Relaxed structures: Pb3S2Te

In Pb3S2Te, every Pb atom was replaced by Mg, Cd or Sn. Each began in the structure of Pb3S2Te, and the atoms and the lattice relaxed within its symmetry.

Pb3S2Te (P-3m1), relaxed in r2SCAN (VASP):
{"group": "P-3m1", "cell": {"a": 4.357, "c": 21.319}, "sites": [["Pb", "1a", 0, 0, 0], ["Pb", "1b", 0, 0, 0.5], ["Pb", "2d", "1/3", "2/3", 0.3439], ["Pb", "2d", "1/3", "2/3", 0.8114], ["S", "2c", 0, 0, 0.2656], ["S", "2d", "1/3", "2/3", 0.5782], ["Te", "2d", "1/3", "2/3", 0.0941]]}

Pb3S2Te (P-3m1), relaxed in PBEsol (GPAW):
{"group": "P-3m1", "cell": {"a": 4.291, "c": 21.023}, "sites": [["Pb", "1a", 0, 0, 0], ["Pb", "1b", 0, 0, 0.5], ["Pb", "2d", "1/3", "2/3", 0.156], ["Pb", "2d", "1/3", "2/3", 0.6891], ["S", "2c", 0, 0, 0.2344], ["S", "2d", "1/3", "2/3", 0.9218], ["Te", "2d", "1/3", "2/3", 0.4057]]}

Pb3S2Te (P-3m1), relaxed in optB86b-vdW (VASP):
{"group": "P-3m1", "cell": {"a": 4.332, "c": 21.229}, "sites": [["Pb", "1a", 0, 0, 0], ["Pb", "1b", 0, 0, 0.5], ["Pb", "2d", "1/3", "2/3", 0.1557], ["Pb", "2d", "1/3", "2/3", 0.6896], ["S", "2c", 0, 0, 0.2339], ["S", "2d", "1/3", "2/3", 0.922], ["Te", "2d", "1/3", "2/3", 0.4054]]}

Pb3S2Te (P-3m1), relaxed in optPBE-vdW (VASP):
{"group": "P-3m1", "cell": {"a": 4.395, "c": 21.568}, "sites": [["Pb", "1a", 0, 0, 0], ["Pb", "1b", 0, 0, 0.5], ["Pb", "2d", "1/3", "2/3", 0.3439], ["Pb", "2d", "1/3", "2/3", 0.8113], ["S", "2c", 0, 0, 0.2656], ["S", "2d", "1/3", "2/3", 0.5782], ["Te", "2d", "1/3", "2/3", 0.0941]]}

Pb3S2Te (P-3m1), relaxed in rSCAN (VASP):
{"group": "P-3m1", "cell": {"a": 4.345, "c": 21.267}, "sites": [["Pb", "1a", 0, 0, 0], ["Pb", "1b", 0, 0, 0.5], ["Pb", "2d", "1/3", "2/3", 0.1558], ["Pb", "2d", "1/3", "2/3", 0.6893], ["S", "2c", 0, 0, 0.2339], ["S", "2d", "1/3", "2/3", 0.9219], ["Te", "2d", "1/3", "2/3", 0.4055]]}

Pb3S2Te (P-3m1), relaxed in optB88-vdW (SIESTA):
{"group": "P-3m1", "cell": {"a": 4.396, "c": 21.567}, "sites": [["Pb", "1a", 0, 0, 0], ["Pb", "1b", 0, 0, 0.5], ["Pb", "2d", "1/3", "2/3", 0.3438], ["Pb", "2d", "1/3", "2/3", 0.8115], ["S", "2c", 0, 0, 0.2655], ["S", "2d", "1/3", "2/3", 0.5782], ["Te", "2d", "1/3", "2/3", 0.0941]]}

Mg3S2Te (P-3m1), relaxed in r2SCAN (VASP):
{"group": "P-3m1", "cell": {"a": 3.855, "c": 18.91}, "sites": [["Mg", "1a", 0, 0, 0], ["Mg", "1b", 0, 0, 0.5], ["Mg", "2d", "1/3", "2/3", 0.1547], ["Mg", "2d", "1/3", "2/3", 0.6908], ["S", "2c", 0, 0, 0.2321], ["S", "2d", "1/3", "2/3", 0.9227], ["Te", "2d", "1/3", "2/3", 0.4049]]}

Mg3S2Te (P-3m1), relaxed in PBEsol (GPAW):
{"group": "P-3m1", "cell": {"a": 3.838, "c": 18.836}, "sites": [["Mg", "1a", 0, 0, 0], ["Mg", "1b", 0, 0, 0.5], ["Mg", "2d", "1/3", "2/3", 0.1545], ["Mg", "2d", "1/3", "2/3", 0.6913], ["S", "2c", 0, 0, 0.2319], ["S", "2d", "1/3", "2/3", 0.9227], ["Te", "2d", "1/3", "2/3", 0.4048]]}

Mg3S2Te (P-3m1), relaxed in optPBE-vdW (VASP):
{"group": "P-3m1", "cell": {"a": 3.882, "c": 19.051}, "sites": [["Mg", "1a", 0, 0, 0], ["Mg", "1b", 0, 0, 0.5], ["Mg", "2d", "1/3", "2/3", 0.3454], ["Mg", "2d", "1/3", "2/3", 0.8089], ["S", "2c", 0, 0, 0.2681], ["S", "2d", "1/3", "2/3", 0.5773], ["Te", "2d", "1/3", "2/3", 0.0952]]}

Mg3S2Te (P-3m1), relaxed in optB88-vdW (SIESTA):
{"group": "P-3m1", "cell": {"a": 3.905, "c": 19.087}, "sites": [["Mg", "1a", 0, 0, 0], ["Mg", "1b", 0, 0, 0.5], ["Mg", "2d", "1/3", "2/3", 0.3453], ["Mg", "2d", "1/3", "2/3", 0.8094], ["S", "2c", 0, 0, 0.2679], ["S", "2d", "1/3", "2/3", 0.5774], ["Te", "2d", "1/3", "2/3", 0.0951]]}

Cd3S2Te (P-3m1), unstable to distortion according to a learned potential, relaxed in r2SCAN (VASP):
{"group": "P-3m1", "cell": {"a": 3.996, "c": 19.788}, "sites": [["Cd", "1a", 0, 0, 0], ["Cd", "1b", 0, 0, 0.5], ["Cd", "2d", "1/3", "2/3", 0.1538], ["Cd", "2d", "1/3", "2/3", 0.6918], ["S", "2c", 0, 0, 0.2325], ["S", "2d", "1/3", "2/3", 0.9225], ["Te", "2d", "1/3", "2/3", 0.4053]]}

Cd3S2Te (P-3m1), unstable to distortion according to a learned potential, relaxed in PBEsol (GPAW):
{"group": "P-3m1", "cell": {"a": 3.931, "c": 19.613}, "sites": [["Cd", "1a", 0, 0, 0], ["Cd", "1b", 0, 0, 0.5], ["Cd", "2d", "1/3", "2/3", 0.1532], ["Cd", "2d", "1/3", "2/3", 0.6929], ["S", "2c", 0, 0, 0.2325], ["S", "2d", "1/3", "2/3", 0.9225], ["Te", "2d", "1/3", "2/3", 0.4053]]}

Cd3S2Te (P-3m1), unstable to distortion according to a learned potential, relaxed in optPBE-vdW (VASP):
{"group": "P-3m1", "cell": {"a": 4.037, "c": 20.133}, "sites": [["Cd", "1a", 0, 0, 0], ["Cd", "1b", 0, 0, 0.5], ["Cd", "2d", "1/3", "2/3", 0.3469], ["Cd", "2d", "1/3", "2/3", 0.807], ["S", "2c", 0, 0, 0.2675], ["S", "2d", "1/3", "2/3", 0.5775], ["Te", "2d", "1/3", "2/3", 0.0948]]}

Cd3S2Te (P-3m1), unstable to distortion according to a learned potential, relaxed in optB88-vdW (SIESTA):
{"group": "P-3m1", "cell": {"a": 4.032, "c": 20.047}, "sites": [["Cd", "1a", 0, 0, 0], ["Cd", "1b", 0, 0, 0.5], ["Cd", "2d", "1/3", "2/3", 0.3473], ["Cd", "2d", "1/3", "2/3", 0.8061], ["S", "2c", 0, 0, 0.2681], ["S", "2d", "1/3", "2/3", 0.5773], ["Te", "2d", "1/3", "2/3", 0.0951]]}

Sn3S2Te (P-3m1), unstable to distortion according to a learned potential, relaxed in r2SCAN (VASP):
{"group": "P-3m1", "cell": {"a": 4.245, "c": 20.689}, "sites": [["S", "2c", 0, 0, 0.2664], ["S", "2d", "1/3", "2/3", 0.5781], ["Sn", "1a", 0, 0, 0], ["Sn", "1b", 0, 0, 0.5], ["Sn", "2d", "1/3", "2/3", 0.3443], ["Sn", "2d", "1/3", "2/3", 0.8105], ["Te", "2d", "1/3", "2/3", 0.095]]}

Sn3S2Te (P-3m1), unstable to distortion according to a learned potential, relaxed in PBEsol (GPAW):
{"group": "P-3m1", "cell": {"a": 4.186, "c": 20.375}, "sites": [["S", "2c", 0, 0, 0.267], ["S", "2d", "1/3", "2/3", 0.5779], ["Sn", "1a", 0, 0, 0], ["Sn", "1b", 0, 0, 0.5], ["Sn", "2d", "1/3", "2/3", 0.3447], ["Sn", "2d", "1/3", "2/3", 0.8095], ["Te", "2d", "1/3", "2/3", 0.0955]]}

Sn3S2Te (P-3m1), unstable to distortion according to a learned potential, relaxed in optB86b-vdW (VASP):
{"group": "P-3m1", "cell": {"a": 4.232, "c": 20.65}, "sites": [["S", "2c", 0, 0, 0.2329], ["S", "2d", "1/3", "2/3", 0.9222], ["Sn", "1a", 0, 0, 0], ["Sn", "1b", 0, 0, 0.5], ["Sn", "2d", "1/3", "2/3", 0.1553], ["Sn", "2d", "1/3", "2/3", 0.6904], ["Te", "2d", "1/3", "2/3", 0.4046]]}

Sn3S2Te (P-3m1), unstable to distortion according to a learned potential, relaxed in optPBE-vdW (VASP):
{"group": "P-3m1", "cell": {"a": 4.296, "c": 21.013}, "sites": [["S", "2c", 0, 0, 0.2339], ["S", "2d", "1/3", "2/3", 0.9219], ["Sn", "1a", 0, 0, 0], ["Sn", "1b", 0, 0, 0.5], ["Sn", "2d", "1/3", "2/3", 0.1557], ["Sn", "2d", "1/3", "2/3", 0.6894], ["Te", "2d", "1/3", "2/3", 0.4053]]}

Sn3S2Te (P-3m1), unstable to distortion according to a learned potential, relaxed in rSCAN (VASP):
{"group": "P-3m1", "cell": {"a": 4.239, "c": 20.668}, "sites": [["S", "2c", 0, 0, 0.2668], ["S", "2d", "1/3", "2/3", 0.5779], ["Sn", "1a", 0, 0, 0], ["Sn", "1b", 0, 0, 0.5], ["Sn", "2d", "1/3", "2/3", 0.3446], ["Sn", "2d", "1/3", "2/3", 0.81], ["Te", "2d", "1/3", "2/3", 0.0953]]}

Sn3S2Te (P-3m1), unstable to distortion according to a learned potential, relaxed in optB88-vdW (SIESTA):
{"group": "P-3m1", "cell": {"a": 4.309, "c": 21.068}, "sites": [["S", "2c", 0, 0, 0.234], ["S", "2d", "1/3", "2/3", 0.9219], ["Sn", "1a", 0, 0, 0], ["Sn", "1b", 0, 0, 0.5], ["Sn", "2d", "1/3", "2/3", 0.1557], ["Sn", "2d", "1/3", "2/3", 0.6893], ["Te", "2d", "1/3", "2/3", 0.4054]]}

Sn3S2Te (P-3m1), held on the lattice of Pb3S2Te, relaxed in r2SCAN (VASP):
{"group": "P-3m1", "cell": {"a": 4.356, "c": 21.322}, "sites": [["S", "2c", 0, 0, 0.2347], ["S", "2d", "1/3", "2/3", 0.9216], ["Sn", "1a", 0, 0, 0], ["Sn", "1b", 0, 0, 0.5], ["Sn", "2d", "1/3", "2/3", 0.1561], ["Sn", "2d", "1/3", "2/3", 0.6886], ["Te", "2d", "1/3", "2/3", 0.4057]]}

Sn3S2Te (P-3m1), held on the lattice of Pb3S2Te, relaxed in PBEsol (GPAW):
{"group": "P-3m1", "cell": {"a": 4.291, "c": 21.023}, "sites": [["S", "2c", 0, 0, 0.2659], ["S", "2d", "1/3", "2/3", 0.5782], ["Sn", "1a", 0, 0, 0], ["Sn", "1b", 0, 0, 0.5], ["Sn", "2d", "1/3", "2/3", 0.3441], ["Sn", "2d", "1/3", "2/3", 0.8107], ["Te", "2d", "1/3", "2/3", 0.0947]]}

Sn3S2Te (P-3m1), held on the lattice of Pb3S2Te, relaxed in optPBE-vdW (VASP):
{"group": "P-3m1", "cell": {"a": 4.395, "c": 21.568}, "sites": [["S", "2c", 0, 0, 0.2347], ["S", "2d", "1/3", "2/3", 0.9217], ["Sn", "1a", 0, 0, 0], ["Sn", "1b", 0, 0, 0.5], ["Sn", "2d", "1/3", "2/3", 0.1561], ["Sn", "2d", "1/3", "2/3", 0.6886], ["Te", "2d", "1/3", "2/3", 0.4058]]}

Sn3S2Te (P-3m1), held on the lattice of Pb3S2Te, relaxed in optB88-vdW (SIESTA):
{"group": "P-3m1", "cell": {"a": 4.396, "c": 21.566}, "sites": [["S", "2c", 0, 0, 0.2347], ["S", "2d", "1/3", "2/3", 0.9216], ["Sn", "1a", 0, 0, 0], ["Sn", "1b", 0, 0, 0.5], ["Sn", "2d", "1/3", "2/3", 0.1562], ["Sn", "2d", "1/3", "2/3", 0.6886], ["Te", "2d", "1/3", "2/3", 0.4058]]}
